Relaxed structures: La3Pd2Sn4

In La3Pd2Sn4, one La atom in 12 (8-fold site) was replaced by Sr or Lu. All runs used one cell of 36 atoms, in which the atoms and the lattice relaxed.

La3Pd2Sn4 (C2/m), relaxed in PBEsol:
{"group": "C2/m", "cell": {"a": 11.496, "b": 4.684, "c": 8.937, "beta": 106.3}, "sites": [["La", "2a", 0, 0, 0], ["La", "4i", 0.1298, 0.5, 0.6893], ["Pd", "4i", 0.1927, 0.5, 0.3723], ["Sn", "4i", 0.0857, 0, 0.396], ["Sn", "4i", 0.2081, 0.5, 0.0758]]}

La3Pd2Sn4 (C2/m), relaxed in HSE06:
{"group": "C2/m", "cell": {"a": 11.616, "b": 4.716, "c": 9.033, "beta": 105.7}, "sites": [["La", "2a", 0, 0, 0], ["La", "4i", 0.1301, 0.5, 0.6891], ["Pd", "4i", 0.1911, 0.5, 0.3693], ["Sn", "4i", 0.0867, 0, 0.3995], ["Sn", "4i", 0.2081, 0.5, 0.0746]]}

Sr substituting for La (8-fold site) in La3Pd2Sn4 (C2/m), 1 in 12, relaxed in r2SCAN:
{"group": "C2/m", "cell": {"a": 18.086, "b": 9.432, "c": 11.698, "beta": 104.91}, "sites": [["La", "2b", 0, 0.5, 0], ["La", "4h", 0, 0.2495, 0.5], ["La", "4i", 0.1555, 0, 0.3702], ["La", "4i", 0.1561, 0.5, 0.3717], ["La", "8j", 0.1542, 0.2491, 0.8716], ["Pd", "4i", 0.1862, 0.5, 0.6944], ["Pd", "4i", 0.1868, 0, 0.6956], ["Pd", "8j", 0.1887, 0.2506, 0.1966], ["Sn", "4i", 0.0373, 0, 0.7068], ["Sn", "4i", 0.0375, 0.5, 0.7065], ["Sn", "4i", 0.1984, 0.5, 0.0864], ["Sn", "4i", 0.2018, 0, 0.0891], ["Sn", "8j", 0.0388, 0.2532, 0.2103], ["Sn", "8j", 0.1983, 0.2499, 0.5861], ["Sr", "2a", 0, 0, 0]]}

Sr substituting for La (8-fold site) in La3Pd2Sn4 (C2/m), 1 in 12, relaxed in PBEsol:
{"group": "C2/m", "cell": {"a": 17.865, "b": 9.359, "c": 11.516, "beta": 105.29}, "sites": [["La", "2b", 0, 0.5, 0], ["La", "4h", 0, 0.2497, 0.5], ["La", "4i", 0.1553, 0, 0.3708], ["La", "4i", 0.1559, 0.5, 0.3719], ["La", "8j", 0.1538, 0.2493, 0.8716], ["Pd", "4i", 0.1868, 0.5, 0.6943], ["Pd", "4i", 0.1874, 0, 0.6957], ["Pd", "8j", 0.1897, 0.2504, 0.1969], ["Sn", "4i", 0.0377, 0, 0.707], ["Sn", "4i", 0.0379, 0.5, 0.7072], ["Sn", "4i", 0.1974, 0.5, 0.0859], ["Sn", "4i", 0.2008, 0, 0.0879], ["Sn", "8j", 0.0396, 0.2532, 0.2108], ["Sn", "8j", 0.1971, 0.2499, 0.585], ["Sr", "2a", 0, 0, 0]]}

Sr substituting for La (8-fold site) in La3Pd2Sn4 (C2/m), 1 in 12, relaxed in HSE06:
{"group": "C2/m", "cell": {"a": 18.083, "b": 9.448, "c": 11.606, "beta": 105.06}, "sites": [["La", "2b", 0, 0.5, 0], ["La", "4h", 0, 0.2498, 0.5], ["La", "4i", 0.1556, 0, 0.3694], ["La", "4i", 0.1562, 0.5, 0.3708], ["La", "8j", 0.1542, 0.249, 0.8709], ["Pd", "4i", 0.1831, 0.5, 0.6898], ["Pd", "4i", 0.1846, 0, 0.6926], ["Pd", "8j", 0.1861, 0.2506, 0.193], ["Sn", "4i", 0.0366, 0, 0.7068], ["Sn", "4i", 0.0367, 0.5, 0.7066], ["Sn", "4i", 0.1994, 0.5, 0.0866], ["Sn", "4i", 0.2041, 0, 0.0909], ["Sn", "8j", 0.0381, 0.2534, 0.2105], ["Sn", "8j", 0.1997, 0.2498, 0.5867], ["Sr", "2a", 0, 0, 0]]}

Lu substituting for La (8-fold site) in La3Pd2Sn4 (C2/m), 1 in 12, relaxed in r2SCAN:
{"group": "C2/m", "cell": {"a": 17.969, "b": 9.376, "c": 11.664, "beta": 104.59}, "sites": [["La", "2b", 0, 0.5, 0], ["La", "4h", 0, 0.2508, 0.5], ["La", "4i", 0.1547, 0.5, 0.3683], ["La", "4i", 0.1558, 0, 0.3723], ["La", "8j", 0.1533, 0.2498, 0.8735], ["Lu", "2a", 0, 0, 0], ["Pd", "4i", 0.1868, 0, 0.6959], ["Pd", "4i", 0.1892, 0.5, 0.699], ["Pd", "8j", 0.1932, 0.2517, 0.1991], ["Sn", "4i", 0.037, 0, 0.7088], ["Sn", "4i", 0.0379, 0.5, 0.7114], ["Sn", "4i", 0.1928, 0, 0.0853], ["Sn", "4i", 0.2003, 0.5, 0.0858], ["Sn", "8j", 0.0406, 0.2435, 0.2012], ["Sn", "8j", 0.1965, 0.2506, 0.5843]]}

Lu substituting for La (8-fold site) in La3Pd2Sn4 (C2/m), 1 in 12, relaxed in PBEsol:
{"group": "C2/m", "cell": {"a": 17.753, "b": 9.3, "c": 11.484, "beta": 104.77}, "sites": [["La", "2b", 0, 0.5, 0], ["La", "4h", 0, 0.2509, 0.5], ["La", "4i", 0.1541, 0.5, 0.3685], ["La", "4i", 0.1553, 0, 0.373], ["La", "8j", 0.1528, 0.2497, 0.8738], ["Lu", "2a", 0, 0, 0], ["Pd", "4i", 0.1881, 0, 0.6963], ["Pd", "4i", 0.1905, 0.5, 0.7], ["Pd", "8j", 0.1942, 0.2518, 0.1996], ["Sn", "4i", 0.0378, 0, 0.7087], ["Sn", "4i", 0.0386, 0.5, 0.7113], ["Sn", "4i", 0.1915, 0, 0.0849], ["Sn", "4i", 0.1993, 0.5, 0.0846], ["Sn", "8j", 0.0412, 0.2438, 0.2016], ["Sn", "8j", 0.1954, 0.2509, 0.5835]]}

Lu substituting for La (8-fold site) in La3Pd2Sn4 (C2/m), 1 in 12, relaxed in HSE06:
{"group": "C2/m", "cell": {"a": 17.949, "b": 9.386, "c": 11.6, "beta": 104.73}, "sites": [["La", "2b", 0, 0.5, 0], ["La", "4h", 0, 0.251, 0.5], ["La", "4i", 0.1549, 0.5, 0.3686], ["La", "4i", 0.1559, 0, 0.3717], ["La", "8j", 0.1533, 0.2494, 0.8732], ["Lu", "2a", 0, 0, 0], ["Pd", "4i", 0.1853, 0, 0.6939], ["Pd", "4i", 0.1872, 0.5, 0.6963], ["Pd", "8j", 0.1913, 0.2519, 0.1968], ["Sn", "4i", 0.0364, 0, 0.7085], ["Sn", "4i", 0.0374, 0.5, 0.7114], ["Sn", "4i", 0.195, 0, 0.0861], ["Sn", "4i", 0.201, 0.5, 0.0862], ["Sn", "8j", 0.0401, 0.2449, 0.2025], ["Sn", "8j", 0.1975, 0.2504, 0.5846]]}
